Relaxed structures: SrAgAl2Si

Films of SrAgAl2Si with (100) faces were cut to different thicknesses. Each has the bulk's composition, and bare surfaces. Indices refer to the conventional cell of the ordered crystal (Imm2). On the tetragonal axes of the simpler crystal in which Al and Ag aren't told apart, (100) is of the type {100}. The in-plane lattice was held at the bulk's, and all atoms relaxed.

The (100) surface of SrAgAl2Si (Imm2), 4.2 Å film, relaxed in r2SCAN:
10
Lattice="4.4396 0 0 0 11.0721 0 0 0 15.0959" pbc="T T F"
Ag 0 8.587 6.397
Si 2.22 9.963 6.369
Sr 2.22 5.293 6.456
Al 2.22 1.35 6.608
Al 0 2.682 6.971
Al 2.22 8.218 8.125
Al 0 6.886 8.488
Sr 0 10.829 8.64
Ag 2.22 3.051 8.699
Si 0 4.427 8.727

The (100) surface of SrAgAl2Si (Imm2), 4.2 Å film, relaxed in PBEsol:
10
Lattice="4.3762 0 0 0 11.0291 0 0 0 15.0959" pbc="T T F"
Si 2.188 9.847 6.416
Al 2.188 1.3 6.501
Sr 2.188 5.41 6.486
Ag 0 8.504 6.542
Al 0 2.705 6.789
Al 2.188 8.22 8.307
Ag 2.188 2.99 8.554
Al 0 6.815 8.595
Sr 0 10.925 8.61
Si 0 4.333 8.68

The (100) surface of SrAgAl2Si (Imm2), 4.2 Å film, relaxed in r2SCAN+SOC:
10
Lattice="4.4374 0 0 0 11.07 0 0 0 15.0959" pbc="T T F"
Ag 0 8.585 6.401
Si 2.219 9.959 6.368
Sr 2.219 5.295 6.456
Al 2.219 1.349 6.606
Al 0 2.682 6.968
Al 2.219 8.217 8.128
Al 0 6.884 8.49
Sr 0 10.83 8.64
Ag 2.219 3.05 8.695
Si 0 4.424 8.728

The (100) surface of SrAgAl2Si (Imm2), 6.3 Å film, relaxed in r2SCAN:
15
Lattice="4.4396 0 0 0 11.0721 0 0 0 17.1919" pbc="T T F"
Si 2.22 9.779 6.342
Al 2.22 1.2 6.38
Sr 2.22 5.618 6.437
Al 0 2.717 6.631
Ag 0 8.504 6.569
Ag 2.22 2.793 8.596
Si 0 4.364 8.596
Al 0 6.865 8.596
Al 2.22 8.494 8.596
Sr 0 11.009 8.596
Al 0 2.717 10.561
Ag 0 8.504 10.622
Al 2.22 1.2 10.812
Sr 2.22 5.618 10.755
Si 2.22 9.779 10.85

The (100) surface of SrAgAl2Si (Imm2), 6.3 Å film, relaxed in PBEsol:
15
Lattice="4.3762 0 0 0 11.0291 0 0 0 17.1919" pbc="T T F"
Si 2.188 9.725 6.336
Al 2.188 1.181 6.404
Sr 2.188 5.602 6.45
Al 0 2.731 6.625
Ag 0 8.463 6.584
Ag 2.188 2.794 8.596
Si 0 4.345 8.596
Al 0 6.832 8.596
Al 2.188 8.464 8.596
Sr 0 10.975 8.596
Al 0 2.731 10.567
Ag 0 8.463 10.608
Sr 2.188 5.602 10.742
Al 2.188 1.181 10.788
Si 2.188 9.725 10.856

The (100) surface of SrAgAl2Si (Imm2), 6.3 Å film, relaxed in r2SCAN+SOC:
15
Lattice="4.4374 0 0 0 11.07 0 0 0 17.1919" pbc="T T F"
Si 2.219 9.776 6.341
Al 2.219 1.201 6.38
Sr 2.219 5.616 6.435
Al 0 2.719 6.627
Ag 0 8.503 6.572
Ag 2.219 2.793 8.596
Si 0 4.361 8.596
Al 0 6.862 8.596
Al 2.219 8.491 8.596
Sr 0 11.009 8.596
Al 0 2.719 10.565
Ag 0 8.503 10.62
Al 2.219 1.201 10.812
Sr 2.219 5.616 10.757
Si 2.219 9.776 10.851

The (100) surface of SrAgAl2Si (Imm2), 8.4 Å film, relaxed in r2SCAN:
20
Lattice="4.4396 0 0 0 11.0721 0 0 0 19.2878" pbc="T T F"
Al 2.22 1.285 6.428
Sr 2.22 5.438 6.356
Si 2.22 9.858 6.375
Al 0 2.758 6.517
Ag 0 8.582 6.554
Al 0 6.797 8.434
Si 0 4.278 8.536
Al 2.22 8.397 8.46
Sr 0 0.027 8.63
Ag 2.22 2.795 8.681
Ag 0 8.331 10.607
Sr 2.22 5.563 10.658
Al 0 2.861 10.828
Si 2.22 9.814 10.752
Al 2.22 1.261 10.854
Ag 2.22 3.046 12.734
Al 2.22 8.294 12.771
Si 0 4.322 12.913
Al 0 6.821 12.86
Sr 0 10.974 12.932

The (100) surface of SrAgAl2Si (Imm2), 8.4 Å film, relaxed in PBEsol:
20
Lattice="4.3762 0 0 0 11.0291 0 0 0 19.2878" pbc="T T F"
Al 2.188 1.261 6.446
Sr 2.188 5.452 6.395
Si 2.188 9.792 6.368
Al 0 2.777 6.519
Ag 0 8.528 6.589
Al 0 6.767 8.477
Al 2.188 8.366 8.485
Sr 0 0.024 8.626
Si 0 4.259 8.558
Ag 2.188 2.793 8.657
Ag 0 8.307 10.631
Sr 2.188 5.539 10.662
Si 2.188 9.773 10.73
Al 2.188 1.253 10.811
Al 0 2.851 10.803
Ag 2.188 3.014 12.699
Al 0 6.776 12.842
Al 2.188 8.291 12.768
Si 0 4.277 12.92
Sr 0 10.967 12.893

The (100) surface of SrAgAl2Si (Imm2), 8.4 Å film, relaxed in r2SCAN+SOC:
20
Lattice="4.4374 0 0 0 11.07 0 0 0 19.2878" pbc="T T F"
Al 2.219 1.284 6.426
Sr 2.219 5.44 6.355
Si 2.219 9.854 6.373
Al 0 2.758 6.517
Ag 0 8.579 6.557
Al 0 6.796 8.436
Si 0 4.277 8.536
Al 2.219 8.396 8.461
Sr 0 0.027 8.629
Ag 2.219 2.795 8.678
Ag 0 8.33 10.61
Sr 2.219 5.562 10.659
Al 0 2.861 10.827
Si 2.219 9.812 10.752
Al 2.219 1.261 10.852
Ag 2.219 3.044 12.731
Al 2.219 8.293 12.771
Si 0 4.319 12.915
Al 0 6.819 12.861
Sr 0 10.975 12.933
